Relaxed structures: Ta2Se

In Ta2Se, every Ta atom was replaced by Sb or W. Each began in the structure of Ta2Se, and the atoms and the lattice relaxed within its symmetry.

Ta2Se (P4/nmm), relaxed in PBE+D3(BJ) (VASP):
{"group": "P4/nmm", "origin": 2, "cell": {"a": 3.364, "c": 9.645}, "sites": [["Se", "2c", 0.25, 0.25, 0.6272], ["Ta", "2c", 0.25, 0.25, 0.2485], ["Ta", "2c", 0.25, 0.25, 0.9216]]}

W2Se (P4/nmm), relaxed in PBE+D3(BJ) (VASP):
{"group": "P4/nmm", "origin": 2, "cell": {"a": 3.159, "c": 10.356}, "sites": [["Se", "2c", 0.25, 0.25, 0.6326], ["W", "2c", 0.25, 0.25, 0.2303], ["W", "2c", 0.25, 0.25, 0.9281]]}

W2Se (P4/nmm), held on the lattice of Ta2Se, relaxed in PBE+D3(BJ) (VASP):
{"group": "P4/nmm", "origin": 2, "cell": {"a": 3.364, "c": 9.649}, "sites": [["Se", "2c", 0.25, 0.25, 0.6404], ["W", "2c", 0.25, 0.25, 0.2265], ["W", "2c", 0.25, 0.25, 0.9252]]}
